Relaxed structures: CuSe2Br

In CuSe2Br, one Se atom in 16 (site 1 of 2) was replaced by Cl, As or Te. All runs used one cell of 32 atoms, in which the atoms and the lattice relaxed.

CuSe2Br (P21/c), relaxed in r2SCAN+D3(BJ):
{"group": "P2_1/c", "cell": {"a": 7.846, "b": 4.83, "c": 11.843, "beta": 116.7}, "sites": [["Br", "4e", 0.1012, 0.0813, 0.8928], ["Cu", "4e", 0.1841, 0.169, 0.2475], ["Se", "4e", 0.3, 0.5033, 0.1545], ["Se", "4e", 0.4233, 0.6679, 0.8408]]}

CuSe2Br (P21/c), relaxed in rVV10:
{"group": "P2_1/c", "cell": {"a": 7.975, "b": 4.948, "c": 11.863, "beta": 117.26}, "sites": [["Br", "4e", 0.105, 0.0727, 0.8956], ["Cu", "4e", 0.1849, 0.1742, 0.2477], ["Se", "4e", 0.2966, 0.5063, 0.1507], ["Se", "4e", 0.4244, 0.6623, 0.8442]]}

CuSe2Br (P21/c), relaxed in HSE06+D3(BJ):
{"group": "P2_1/c", "cell": {"a": 7.861, "b": 4.518, "c": 11.761, "beta": 116.32}, "sites": [["Br", "4e", 0.103, 0.1187, 0.8994], ["Cu", "4e", 0.1854, 0.1273, 0.2503], ["Se", "4e", 0.2998, 0.0082, 0.6513], ["Se", "4e", 0.4301, 0.7347, 0.8458]]}

Cl substituting for Se (site 1 of 2) in CuSe2Br (P21/c), 1 in 16, spin-polarized, relaxed in r2SCAN+D3(BJ):
32
Lattice="-7.781 4.8359 -0.0138 -7.787 -4.8497 0.1219 2.6406 -0.1426 10.6188" pbc="T T T"
Br -1.48 0.072 1.242
Br -9.21 0.287 1.183
Cl -6.165 -2.304 1.615
Se -4.033 -1.461 1.563
Se -6.258 2.382 1.684
Se -11.898 -1.668 1.804
Cu -7.661 -0.859 2.648
Cu -10.614 1.672 2.592
Cu -2.75 1.583 2.732
Cu -7.646 3.968 2.803
Se -6.31 0.763 3.63
Se -4.167 -0.093 3.652
Se -11.871 -0.02 3.743
Se -6.273 -4.354 4.183
Br -8.884 -2.205 4.216
Br -9.081 2.636 4.231
Br -3.894 1.965 6.382
Br -3.877 -2.915 6.57
Se -8.805 -0.113 7.023
Se -1.013 -0.088 6.971
Se -6.647 3.917 6.958
Se -6.656 -0.916 7.058
Cu -10.201 -1.713 8.039
Cu -2.397 -1.679 8.02
Cu -5.275 0.746 7.958
Cu -5.27 -4.149 8.115
Se -1.012 1.528 8.921
Se -8.806 1.521 8.975
Se -6.668 2.354 8.972
Se -6.656 -2.502 9.052
Br -3.77 -0.347 9.481
Br -11.588 -0.51 9.615

Cl substituting for Se (site 1 of 2) in CuSe2Br (P21/c), 1 in 16, spin-polarized, relaxed in rVV10:
32
Lattice="-7.8973 4.9703 0.0225 -7.9012 -4.98 0.1404 2.6417 -0.1288 10.5277" pbc="T T T"
Br -1.544 0.018 1.212
Br -9.373 0.223 1.176
Se -4.049 -1.538 1.524
Cl -6.262 -2.424 1.57
Se -6.363 2.427 1.654
Se -12.065 -1.74 1.796
Cu -7.761 -0.945 2.625
Cu -10.772 1.679 2.612
Cu -2.802 1.612 2.753
Cu -7.755 4.037 2.809
Se -4.225 -0.117 3.678
Se -6.425 0.73 3.651
Se -12.043 -0.039 3.796
Se -6.388 -4.462 4.17
Br -8.983 -2.324 4.247
Br -9.178 2.635 4.272
Br -4.018 2.108 6.313
Br -3.993 -2.915 6.499
Se -1.083 -0.046 6.881
Se -6.77 4.102 6.87
Se -6.782 -0.873 6.992
Se -8.983 -0.07 6.965
Cu -5.393 0.826 7.925
Cu -10.389 -1.7 8.016
Cu -2.467 -1.675 7.973
Cu -5.39 -4.205 8.081
Se -1.078 1.626 8.9
Se -6.785 -2.527 9.049
Se -8.98 1.624 8.988
Se -6.792 2.468 8.97
Br -3.833 -0.274 9.455
Br -11.784 -0.456 9.627

Cl substituting for Se (site 1 of 2) in CuSe2Br (P21/c), 1 in 16, spin-polarized, relaxed in HSE06+D3(BJ):
32
Lattice="-7.7697 4.585 -0.0577 -7.7875 -4.6182 0.0643 2.7075 -0.1179 10.5775" pbc="T T T"
Br -1.475 0.231 1.107
Br -9.165 0.376 1.072
Se -4.079 -1.19 1.532
Cl -6.08 -2.167 1.612
Se -6.198 2.274 1.58
Se -11.887 -1.351 1.69
Cu -10.545 1.697 2.536
Cu -7.648 -0.654 2.649
Cu -2.7 1.662 2.675
Cu -7.66 3.895 2.652
Se -4.125 -0.053 3.646
Se -6.23 0.975 3.595
Se -11.9 0.004 3.716
Se -6.302 -4.029 4.156
Br -8.851 -2 4.217
Br -9.064 2.66 4.206
Br -3.844 1.759 6.236
Br -3.815 -2.901 6.442
Se -6.617 -1.125 6.947
Se -8.73 -0.139 6.874
Se -0.948 -0.097 6.905
Se -6.604 3.512 6.876
Cu -5.206 0.566 7.838
Cu -10.173 -1.753 7.915
Cu -5.202 -4.063 8.04
Cu -2.358 -1.727 7.975
Se -8.724 1.195 8.875
Se -0.962 1.246 8.898
Se -6.625 2.19 8.891
Se -6.637 -2.392 8.987
Br -3.719 -0.413 9.443
Br -11.521 -0.609 9.561

As substituting for Se (site 1 of 2) in CuSe2Br (P21/c), 1 in 16, spin-polarized, relaxed in r2SCAN+D3(BJ):
32
Lattice="-7.8724 4.7405 0.0296 -7.8929 -4.7757 0.0946 2.661 -0.0644 10.5718" pbc="T T T"
Br -1.359 0.403 1.104
Br -9.238 0.398 1.183
As -6.418 -2.45 1.731
Se -4.226 -1.596 1.686
Se -6.321 2.362 1.679
Se -12.067 -1.542 1.817
Cu -7.714 3.997 2.646
Cu -7.783 -0.775 2.715
Cu -2.797 1.558 2.652
Cu -10.688 1.551 2.762
Se -6.346 -3.879 3.736
Se -4.156 -0.076 3.656
Se -6.31 0.82 3.657
Se -12.054 -0.058 3.814
Br -9.155 -2.042 4.229
Br -9.147 2.787 4.2
Br -3.933 1.878 6.448
Br -3.947 -2.862 6.492
Se -1.031 -0.061 6.931
Se -6.768 -0.928 7.027
Se -8.913 -0.071 6.994
Se -6.752 3.833 6.994
Cu -5.378 -4.062 8.034
Cu -10.317 -1.676 8.008
Cu -2.427 -1.658 7.959
Cu -5.363 0.688 8.002
Se -1.033 1.483 8.912
Se -6.778 -2.446 9.031
Se -8.907 1.471 8.981
Se -6.757 2.312 8.99
Br -3.858 -0.478 9.503
Br -11.727 -0.474 9.563

As substituting for Se (site 1 of 2) in CuSe2Br (P21/c), 1 in 16, spin-polarized, relaxed in rVV10:
32
Lattice="-8.0076 4.8348 0.0283 -8.0321 -4.8767 0.1028 2.7027 -0.0752 10.5641" pbc="T T T"
Br -1.379 0.405 1.076
Br -9.399 0.377 1.156
Se -4.287 -1.659 1.632
Se -6.442 2.402 1.646
As -6.527 -2.526 1.665
Se -12.277 -1.582 1.797
Cu -2.859 1.575 2.641
Cu -7.904 -0.821 2.716
Cu -7.841 4.069 2.657
Cu -10.881 1.553 2.755
Se -4.223 -0.092 3.684
Se -6.43 0.81 3.687
Se -6.467 -3.948 3.757
Se -12.261 -0.068 3.862
Br -9.313 2.833 4.225
Br -9.32 -2.099 4.261
Br -4.013 1.929 6.427
Br -4.029 -2.91 6.469
Se -1.061 -0.069 6.888
Se -6.88 -0.951 6.994
Se -9.077 -0.073 6.956
Se -6.864 3.899 6.961
Cu -5.488 -4.15 8.03
Cu -10.49 -1.708 8.015
Cu -2.463 -1.692 7.969
Cu -5.469 0.701 8.001
Se -1.066 1.511 8.942
Se -9.075 1.495 9.024
Se -6.872 2.356 9.034
Se -6.897 -2.502 9.07
Br -3.92 -0.478 9.533
Br -11.919 -0.461 9.595

As substituting for Se (site 1 of 2) in CuSe2Br (P21/c), 1 in 16, spin-polarized, relaxed in HSE06+D3(BJ):
32
Lattice="-7.879 4.4543 0.0164 -7.906 -4.4982 0.0585 2.6971 -0.0336 10.5329" pbc="T T T"
Br -1.343 0.513 1.033
Br -9.226 0.486 1.085
Se -4.279 -1.274 1.605
Se -6.292 2.247 1.613
As -6.473 -2.212 1.696
Se -12.096 -1.207 1.703
Cu -2.784 1.62 2.608
Cu -7.704 3.91 2.629
Cu -10.675 1.602 2.672
Cu -7.82 -0.513 2.778
Se -4.156 -0.052 3.653
Se -6.248 1.045 3.679
Se -6.324 -3.443 3.779
Se -12.081 -0.016 3.776
Br -9.15 2.745 4.204
Br -9.163 -1.811 4.26
Br -3.903 1.655 6.339
Br -3.913 -2.812 6.38
Se -6.787 -1.117 6.928
Se -8.892 -0.082 6.909
Se -1.001 -0.057 6.858
Se -6.767 3.371 6.889
Cu -5.35 -3.963 7.943
Cu -2.411 -1.683 7.932
Cu -5.337 0.513 7.912
Cu -10.316 -1.718 7.969
Se -0.973 1.151 8.921
Se -6.768 -2.321 8.996
Se -8.854 1.146 8.957
Se -6.745 2.171 8.951
Br -3.857 -0.572 9.506
Br -11.719 -0.559 9.559

Te substituting for Se (site 1 of 2) in CuSe2Br (P21/c), 1 in 16, relaxed in r2SCAN+D3(BJ):
32
Lattice="-7.8827 4.8275 0.0732 -7.8836 -4.8283 0.0515 2.6608 0.0232 10.6037" pbc="T T T"
Br -9.238 0.469 1.202
Br -1.279 0.478 1.207
Te -6.397 -2.448 1.502
Se -4.072 -1.534 1.691
Se -6.303 2.422 1.72
Se -12.043 -1.547 1.81
Cu -7.759 -0.723 2.715
Cu -2.76 1.654 2.733
Cu -10.658 1.616 2.796
Cu -7.7 3.994 2.761
Se -6.32 -3.988 3.687
Se -4.143 -0.003 3.68
Se -6.297 0.835 3.677
Se -12.037 -0.002 3.795
Br -9.162 -1.936 4.265
Br -9.137 2.801 4.281
Br -3.983 -2.804 6.493
Br -3.96 1.986 6.492
Se -6.791 -0.815 7.05
Se -8.942 0.013 7.033
Se -1.055 0.003 6.956
Se -6.794 3.992 7.069
Cu -2.449 -1.618 7.949
Cu -5.401 -4.033 8.017
Cu -10.334 -1.621 8.001
Cu -5.414 0.819 8.024
Se -1.056 1.586 8.936
Se -6.795 -2.414 9.013
Se -8.952 1.582 9.012
Se -6.803 2.427 9.05
Br -11.786 -0.454 9.544
Br -3.866 -0.378 9.494

Te substituting for Se (site 1 of 2) in CuSe2Br (P21/c), 1 in 16, relaxed in rVV10:
32
Lattice="-8.0209 4.9297 0.0638 -8.0205 -4.9284 0.041 2.7204 0.0246 10.5834" pbc="T T T"
Br -9.396 0.466 1.161
Br -1.294 0.481 1.176
Te -6.51 -2.49 1.451
Se -4.132 -1.562 1.645
Se -6.413 2.472 1.667
Se -12.238 -1.583 1.752
Cu -7.882 -0.743 2.718
Cu -2.814 1.679 2.713
Cu -10.856 1.651 2.763
Cu -7.82 4.07 2.762
Se -6.435 -4.071 3.701
Se -4.207 -0.003 3.711
Se -6.413 0.855 3.703
Se -12.239 0.001 3.809
Br -9.323 -1.987 4.274
Br -9.292 2.848 4.287
Br -4.052 -2.844 6.445
Br -4.022 2.045 6.445
Se -1.065 0.005 6.898
Se -6.889 -0.836 6.987
Se -9.093 0.013 6.966
Se -6.89 4.079 7.01
Cu -2.469 -1.651 7.925
Cu -5.495 -4.109 7.989
Cu -10.495 -1.649 7.982
Cu -5.513 0.842 7.981
Se -6.902 -2.462 9.029
Se -9.109 1.616 9.015
Se -1.077 1.618 8.956
Se -6.905 2.477 9.063
Br -11.982 -0.452 9.539
Br -3.913 -0.361 9.488

Te substituting for Se (site 1 of 2) in CuSe2Br (P21/c), 1 in 16, relaxed in HSE06+D3(BJ):
32
Lattice="-7.8919 4.5183 0.031 -7.9043 -4.5381 0.0285 2.7092 0.0041 10.5448" pbc="T T T"
Br -9.243 0.561 1.091
Br -1.283 0.576 1.102
Te -6.413 -2.282 1.466
Se -4.129 -1.195 1.616
Se -6.299 2.294 1.636
Se -12.1 -1.197 1.691
Cu -7.768 -0.522 2.704
Cu -10.673 1.647 2.709
Cu -2.754 1.708 2.664
Cu -7.711 3.907 2.722
Se -6.303 -3.506 3.746
Se -4.155 0.027 3.672
Se -6.265 1.053 3.677
Se -12.072 -0.001 3.761
Br -9.17 -1.709 4.269
Br -9.165 2.771 4.268
Br -3.939 -2.801 6.375
Br -3.915 1.7 6.361
Se -6.8 -1.062 6.925
Se -8.913 -0.045 6.914
Se -1.005 -0.042 6.868
Se -6.791 3.449 6.929
Cu -5.367 -3.971 7.927
Cu -10.318 -1.705 7.936
Cu -2.416 -1.694 7.908
Cu -5.383 0.587 7.909
Se -0.979 1.203 8.919
Se -6.779 -2.314 8.963
Se -8.891 1.194 8.965
Se -6.782 2.224 8.99
Br -11.778 -0.609 9.512
Br -3.834 -0.497 9.476
